Relaxed structures: BaAg5

In BaAg5, every Ag atom was replaced by Cd or Pt. Each began in the structure of BaAg5, and the atoms and the lattice relaxed within its symmetry.

BaAg5 (P6/mmm), relaxed in LDA (GPAW):
{"group": "P6/mmm", "cell": {"a": 5.665, "c": 4.492}, "sites": [["Ag", "2c", "1/3", "2/3", 0], ["Ag", "3g", 0, 0.5, 0.5], ["Ba", "1a", 0, 0, 0]]}

BaAg5 (P6/mmm), relaxed in OFR2 (VASP):
{"group": "P6/mmm", "cell": {"a": 5.754, "c": 4.572}, "sites": [["Ag", "2c", "1/3", "2/3", 0], ["Ag", "3g", 0, 0.5, 0.5], ["Ba", "1a", 0, 0, 0]]}

BaAg5 (P6/mmm), relaxed in r2SCAN+SOC (our DFT code):
{"group": "P6/mmm", "cell": {"a": 5.867, "c": 4.569}, "sites": [["Ag", "2c", "1/3", "2/3", 0], ["Ag", "3g", 0, 0.5, 0.5], ["Ba", "1a", 0, 0, 0]]}

BaAg5 (P6/mmm), relaxed in HSE06 (our DFT code):
{"group": "P6/mmm", "cell": {"a": 5.973, "c": 4.569}, "sites": [["Ag", "2c", "1/3", "2/3", 0], ["Ag", "3g", 0, 0.5, 0.5], ["Ba", "1a", 0, 0, 0]]}

BaAg5 (P6/mmm), relaxed in HSEsol+SOC (our DFT code):
{"group": "P6/mmm", "cell": {"a": 5.801, "c": 4.559}, "sites": [["Ag", "2c", "1/3", "2/3", 0], ["Ag", "3g", 0, 0.5, 0.5], ["Ba", "1a", 0, 0, 0]]}

BaCd5 (P6/mmm), relaxed in PBEsol (our DFT code):
{"group": "P6/mmm", "cell": {"a": 6.074, "c": 4.751}, "sites": [["Ba", "1a", 0, 0, 0], ["Cd", "2c", "1/3", "2/3", 0], ["Cd", "3g", 0, 0.5, 0.5]]}

BaCd5 (P6/mmm), relaxed in LDA (GPAW):
{"group": "P6/mmm", "cell": {"a": 5.973, "c": 4.657}, "sites": [["Ba", "1a", 0, 0, 0], ["Cd", "2c", "1/3", "2/3", 0], ["Cd", "3g", 0, 0.5, 0.5]]}

BaCd5 (P6/mmm), relaxed in r2SCAN+SOC (our DFT code):
{"group": "P6/mmm", "cell": {"a": 6.173, "c": 4.787}, "sites": [["Ba", "1a", 0, 0, 0], ["Cd", "2c", "1/3", "2/3", 0], ["Cd", "3g", 0, 0.5, 0.5]]}

BaCd5 (P6/mmm), relaxed in HSE06 (our DFT code):
{"group": "P6/mmm", "cell": {"a": 6.229, "c": 4.824}, "sites": [["Ba", "1a", 0, 0, 0], ["Cd", "2c", "1/3", "2/3", 0], ["Cd", "3g", 0, 0.5, 0.5]]}

BaCd5 (P6/mmm), relaxed in HSEsol+SOC (our DFT code):
{"group": "P6/mmm", "cell": {"a": 6.111, "c": 4.733}, "sites": [["Ba", "1a", 0, 0, 0], ["Cd", "2c", "1/3", "2/3", 0], ["Cd", "3g", 0, 0.5, 0.5]]}

BaPt5 (P6/mmm), relaxed in PBEsol (our DFT code):
{"group": "P6/mmm", "cell": {"a": 5.512, "c": 4.309}, "sites": [["Ba", "1a", 0, 0, 0], ["Pt", "2c", "1/3", "2/3", 0], ["Pt", "3g", 0, 0.5, 0.5]]}

BaPt5 (P6/mmm), relaxed in LDA (GPAW):
{"group": "P6/mmm", "cell": {"a": 5.481, "c": 4.268}, "sites": [["Ba", "1a", 0, 0, 0], ["Pt", "2c", "1/3", "2/3", 0], ["Pt", "3g", 0, 0.5, 0.5]]}

BaPt5 (P6/mmm), relaxed in OFR2 (VASP):
{"group": "P6/mmm", "cell": {"a": 5.536, "c": 4.302}, "sites": [["Ba", "1a", 0, 0, 0], ["Pt", "2c", "1/3", "2/3", 0], ["Pt", "3g", 0, 0.5, 0.5]]}

BaPt5 (P6/mmm), relaxed in r2SCAN+SOC (our DFT code):
{"group": "P6/mmm", "cell": {"a": 5.579, "c": 4.309}, "sites": [["Ba", "1a", 0, 0, 0], ["Pt", "2c", "1/3", "2/3", 0], ["Pt", "3g", 0, 0.5, 0.5]]}

BaPt5 (P6/mmm), relaxed in HSE06 (our DFT code):
{"group": "P6/mmm", "cell": {"a": 5.556, "c": 4.312}, "sites": [["Ba", "1a", 0, 0, 0], ["Pt", "2c", "1/3", "2/3", 0], ["Pt", "3g", 0, 0.5, 0.5]]}

BaPt5 (P6/mmm), relaxed in HSEsol+SOC (our DFT code):
{"group": "P6/mmm", "cell": {"a": 5.493, "c": 4.285}, "sites": [["Ba", "1a", 0, 0, 0], ["Pt", "2c", "1/3", "2/3", 0], ["Pt", "3g", 0, 0.5, 0.5]]}

BaCd5 (P6/mmm), held on the lattice of BaAg5, relaxed in r2SCAN (our DFT code):
{"group": "P6/mmm", "cell": {"a": 5.87, "c": 4.567}, "sites": [["Ba", "1a", 0, 0, 0], ["Cd", "2c", "1/3", "2/3", 0], ["Cd", "3g", 0, 0.5, 0.5]]}

BaCd5 (P6/mmm), held on the lattice of BaAg5, relaxed in PBEsol (our DFT code):
{"group": "P6/mmm", "cell": {"a": 5.723, "c": 4.58}, "sites": [["Ba", "1a", 0, 0, 0], ["Cd", "2c", "1/3", "2/3", 0], ["Cd", "3g", 0, 0.5, 0.5]]}

BaCd5 (P6/mmm), held on the lattice of BaAg5, relaxed in LDA (GPAW):
{"group": "P6/mmm", "cell": {"a": 5.665, "c": 4.492}, "sites": [["Ba", "1a", 0, 0, 0], ["Cd", "2c", "1/3", "2/3", 0], ["Cd", "3g", 0, 0.5, 0.5]]}

BaCd5 (P6/mmm), held on the lattice of BaAg5, relaxed in OFR2 (VASP):
{"group": "P6/mmm", "cell": {"a": 5.753, "c": 4.572}, "sites": [["Ba", "1a", 0, 0, 0], ["Cd", "2c", "1/3", "2/3", 0], ["Cd", "3g", 0, 0.5, 0.5]]}

BaCd5 (P6/mmm), held on the lattice of BaAg5, relaxed in r2SCAN+SOC (our DFT code):
{"group": "P6/mmm", "cell": {"a": 5.867, "c": 4.569}, "sites": [["Ba", "1a", 0, 0, 0], ["Cd", "2c", "1/3", "2/3", 0], ["Cd", "3g", 0, 0.5, 0.5]]}

BaCd5 (P6/mmm), held on the lattice of BaAg5, relaxed in HSE06 (our DFT code):
{"group": "P6/mmm", "cell": {"a": 5.972, "c": 4.571}, "sites": [["Ba", "1a", 0, 0, 0], ["Cd", "2c", "1/3", "2/3", 0], ["Cd", "3g", 0, 0.5, 0.5]]}

BaCd5 (P6/mmm), held on the lattice of BaAg5, relaxed in HSEsol+SOC (our DFT code):
{"group": "P6/mmm", "cell": {"a": 5.801, "c": 4.559}, "sites": [["Ba", "1a", 0, 0, 0], ["Cd", "2c", "1/3", "2/3", 0], ["Cd", "3g", 0, 0.5, 0.5]]}
